Relaxed structures: PbSnSTe

In PbSnSTe, one Te atom in 8 (next to 2 Pb and 4 Sn) was replaced by Se, I or Bi. All runs used one cell of 32 atoms, in which the atoms and the lattice relaxed.

PbSnSTe (P1), relaxed in PBEsol:
32
Lattice="-7.2588 -6.445 -0.1208 -6.0698 2.1529 -7.3922 8.4488 -2.1451 -7.1412" pbc="T T T"
Sn 0.132 -2.145 -13.508
S -1.598 -4.281 -12.813
Pb -3.499 -6.446 -11.914
Pb -3.499 -2.149 -11.916
S -5.208 -4.292 -10.849
S 2.051 -2.144 -10.726
Pb -0.022 -4.294 -10.309
Pb -0.023 0.003 -10.311
Te -9.248 -4.292 -9.18
Te -1.989 -6.441 -9.055
Te -1.989 -2.144 -9.057
Sn -4.218 -4.292 -8.353
Sn -4.219 0.005 -8.355
Sn 3.041 -2.144 -8.23
Te -6.213 -2.138 -7.37
Te 1.046 -4.287 -7.245
Te 1.046 0.01 -7.247
Te 8.305 -2.139 -7.122
Sn -8.316 -4.296 -6.364
Sn -1.057 -6.445 -6.239
Sn -1.057 -2.148 -6.241
S -2.787 -4.285 -5.546
S -2.787 0.012 -5.549
S 4.472 -2.137 -5.423
Pb -4.688 -6.45 -4.647
Pb -4.689 -2.153 -4.649
S -6.397 -4.295 -3.582
S 0.862 -2.148 -3.459
Pb -1.212 -4.298 -3.042
Pb -1.212 -0.001 -3.044
Te -3.179 -2.148 -1.79
Sn -5.408 -4.296 -1.086

Se substituting for Te (next to 2 Pb and 4 Sn) in PbSnSTe (P1), 1 in 8, relaxed in PBEsol:
32
Lattice="-7.2216 -6.4275 -0.1089 -6.0229 2.1426 -7.3632 8.4179 -2.1398 -7.1425" pbc="T T T"
Sn 0.225 -2.1 -13.494
S -1.531 -4.207 -12.779
Pb -3.501 -6.438 -11.984
Pb -3.436 -2.149 -11.887
S -5.169 -4.293 -10.842
S 2.077 -2.133 -10.736
Pb -0.021 -4.253 -10.283
Pb -0.012 0.007 -10.283
Te -1.992 -6.41 -9.086
Te -9.18 -4.279 -9.129
Te -2.008 -2.096 -9
Sn -4.171 -4.284 -8.33
Sn -4.242 0.073 -8.306
Sn 3.066 -2.146 -8.223
Te -6.16 -2.135 -7.346
Te 1.057 -4.267 -7.236
Te 1.048 0.005 -7.23
Se 8.29 -2.126 -7.131
Sn -0.97 -6.499 -6.29
Sn -8.227 -4.296 -6.306
Sn -1.028 -2.143 -6.202
S -2.735 -4.334 -5.556
S -2.719 0.008 -5.455
S 4.448 -2.124 -5.442
Pb -4.64 -6.429 -4.63
Pb -4.643 -2.168 -4.628
S -6.397 -4.285 -3.568
S 0.85 -2.13 -3.437
Pb -1.198 -4.305 -3.052
Pb -1.208 -0.028 -2.936
Te -3.2 -2.193 -1.758
Sn -5.456 -4.354 -1.045

Se substituting for Te (next to 2 Pb and 4 Sn) in PbSnSTe (P1), 1 in 8, relaxed in HSE06 (doubtful: the cells may differ in a second way, such as a distortion that only some of them made, so their differences needn't come from the stated change):
32
Lattice="-7.5194 -6.4728 -0.2089 -6.3617 2.1472 -7.5096 8.6649 -2.1543 -7.1021" pbc="T T T"
Sn -0.074 -2.164 -13.666
S -1.647 -4.214 -12.878
Pb -3.866 -6.504 -12.128
Pb -3.789 -2.163 -12.017
S -5.439 -4.335 -10.989
S 2.125 -2.159 -10.787
Pb -0.233 -4.305 -10.352
Pb -0.248 -0.011 -10.373
Te -9.623 -4.317 -9.364
Te -2.156 -6.456 -9.221
Te -2.147 -2.139 -9.145
Sn -4.555 -4.323 -8.531
Sn -4.611 0.079 -8.462
Sn 2.994 -2.173 -8.302
Te -6.449 -2.151 -7.478
Te 1.078 -4.304 -7.284
Te 1.056 0.002 -7.281
Sn -8.723 -4.348 -6.542
Sn -1.244 -6.488 -6.396
Sn -1.231 -2.16 -6.343
S -2.789 -4.401 -5.593
S -2.79 0.008 -5.522
S 4.631 -2.128 -5.378
Pb -4.96 -6.496 -4.715
Pb -4.964 -2.177 -4.694
S -6.6 -4.306 -3.653
S 0.921 -2.131 -3.428
Pb -1.35 -4.334 -3.057
Pb -1.354 -0.022 -2.983
Te -3.289 -2.18 -1.853
Sn -5.777 -4.408 -1.167
Se -7.506 -6.467 -0.244

I substituting for Te (next to 2 Pb and 4 Sn) in PbSnSTe (P1), 1 in 8, relaxed in PBEsol:
32
Lattice="-7.3614 -6.3724 -0.1026 -6.1478 2.1412 -7.3821 8.6005 -2.1363 -7.167" pbc="T T T"
Sn 0.069 -2.212 -13.439
S -1.61 -4.22 -12.845
Pb -3.545 -2.123 -11.912
Pb -3.499 -6.393 -11.786
S -5.246 -4.268 -10.826
S 2.151 -2.125 -10.714
Pb 0.057 -4.289 -10.318
Pb 0.011 0.005 -10.349
Te -9.36 -4.23 -9.182
Te -1.97 -6.383 -9.062
Te -1.996 -2.141 -9.061
Sn -4.137 -0.064 -8.385
Sn -4.259 -4.249 -8.32
Sn 3.124 -2.131 -8.175
Te -6.297 -2.096 -7.372
Te 1.067 -4.265 -7.269
Te 1.039 0 -7.268
I 8.428 -2.125 -7.174
Sn -8.394 -4.228 -6.363
Sn -1.029 -2.133 -6.234
Sn -1.169 -6.28 -6.149
S -2.845 -4.275 -5.571
S -2.83 0.009 -5.573
S 4.502 -2.132 -5.463
Pb -4.766 -6.395 -4.639
Pb -4.761 -2.077 -4.634
S -6.456 -4.23 -3.566
S 0.905 -2.138 -3.444
Pb -1.24 0.03 -3.191
Pb -1.185 -4.235 -3.033
Te -3.203 -2.093 -1.785
Sn -5.358 -4.161 -1.114

I substituting for Te (next to 2 Pb and 4 Sn) in PbSnSTe (P1), 1 in 8, relaxed in HSE06 (doubtful: the cells may differ in a second way, such as a distortion that only some of them made, so their differences needn't come from the stated change):
32
Lattice="-7.5836 -6.504 -0.2132 -6.402 2.1392 -7.5463 8.7417 -2.1681 -7.1577" pbc="T T T"
Sn -0.113 -2.368 -13.7
S -1.669 -4.339 -12.982
Pb -3.826 -2.249 -12.095
Pb -3.801 -6.565 -11.944
S -5.458 -4.37 -11.009
S 2.151 -2.162 -10.801
Pb -0.228 -0.018 -10.474
Pb -0.139 -4.391 -10.428
Te -9.715 -4.344 -9.444
Te -2.118 -6.506 -9.264
Te -2.151 -2.187 -9.213
Sn -4.426 -0.137 -8.608
Sn -4.594 -4.372 -8.538
Sn 3.002 -2.174 -8.301
Te -6.509 -2.151 -7.546
Te 1.082 -4.315 -7.354
Te 1.044 -0.013 -7.34
I 8.64 -2.138 -7.173
Sn -8.811 -4.414 -6.614
Sn -1.23 -2.219 -6.386
Sn -1.402 -6.449 -6.309
S -2.897 -4.35 -5.623
S -2.849 0.018 -5.626
S 4.615 -2.032 -5.395
Pb -5.004 -6.604 -4.765
Pb -5.014 -2.172 -4.742
S -6.639 -4.238 -3.667
S 0.984 -2.224 -3.471
Pb -1.399 0.002 -3.203
Pb -1.36 -4.341 -3.093
Te -3.296 -2.154 -1.874
Sn -5.618 -4.203 -1.284

Bi substituting for Te (next to 2 Pb and 4 Sn) in PbSnSTe (P1), 1 in 8, relaxed in PBEsol:
32
Lattice="-7.2697 -6.3738 -0.092 -6.0746 2.1583 -7.3915 8.5004 -2.1321 -7.1714" pbc="T T T"
Sn 0.192 -2.143 -13.544
S -1.559 -4.21 -12.798
Pb -3.458 -6.362 -11.935
Pb -3.449 -2.105 -11.918
S -5.192 -4.221 -10.815
S 2.062 -2.1 -10.733
Pb 0.012 -4.23 -10.296
Pb 0.021 0.026 -10.342
Te -9.256 -4.201 -9.161
Te -1.973 -6.379 -9.02
Te -1.973 -2.087 -9.047
Sn -4.164 -4.235 -8.341
Sn 3.088 -2.12 -8.254
Sn -4.205 0.052 -8.317
Te -6.213 -2.093 -7.377
Te 1.076 0.028 -7.269
Te 1.075 -4.239 -7.245
Bi 8.322 -2.131 -7.148
Sn -8.312 -4.259 -6.351
Sn -0.977 -6.393 -6.23
Sn -1.034 -2.102 -6.229
S -2.838 0.037 -5.618
S -2.811 -4.164 -5.541
S 4.464 -2.141 -5.436
Pb -4.669 -2.117 -4.663
Pb -4.64 -6.403 -4.648
S -6.418 -4.231 -3.584
S 0.885 -2.118 -3.473
Pb -1.177 -4.253 -3.056
Pb -1.144 -0.015 -3.016
Te -3.219 -2.154 -1.767
Sn -5.462 -4.268 -1.104

Bi substituting for Te (next to 2 Pb and 4 Sn) in PbSnSTe (P1), 1 in 8, relaxed in HSE06 (doubtful: the cells may differ in a second way, such as a distortion that only some of them made, so their differences needn't come from the stated change):
32
Lattice="-7.4659 -6.5311 -0.2368 -6.3089 2.1267 -7.5844 8.6159 -2.2169 -7.218" pbc="T T T"
Bi 2.229 -0.109 -14.675
Sn -0.096 -2.312 -13.922
S -1.684 -4.207 -12.988
Pb -3.739 -6.648 -12.161
Pb -3.704 -2.37 -12.199
S -5.346 -4.422 -11.097
S 2.007 -2.111 -10.883
Pb -0.224 -4.398 -10.484
Pb -0.162 -0.061 -10.487
Te -9.57 -4.345 -9.51
Te -2.109 -6.562 -9.253
Te -2.094 -2.183 -9.295
Sn -4.516 -0.056 -8.677
Sn -4.463 -4.38 -8.632
Sn 2.942 -2.23 -8.478
Te -6.391 -2.165 -7.654
Te -6.374 -6.507 -7.596
Te 1.117 -4.399 -7.442
Sn -8.617 -4.602 -6.71
Sn -1.122 -6.767 -6.494
Sn -1.255 -2.231 -6.432
S -2.943 -4.12 -5.633
S -2.72 -0.042 -5.627
S 4.684 -2.234 -5.43
Pb -4.914 -2.303 -4.851
Pb -4.875 -6.657 -4.801
S -6.55 -4.391 -3.772
S 0.87 -2.086 -3.523
Pb -1.377 -4.392 -3.184
Pb -1.284 -0.07 -2.925
Te -3.36 -2.253 -1.903
Sn -5.745 -4.375 -1.31
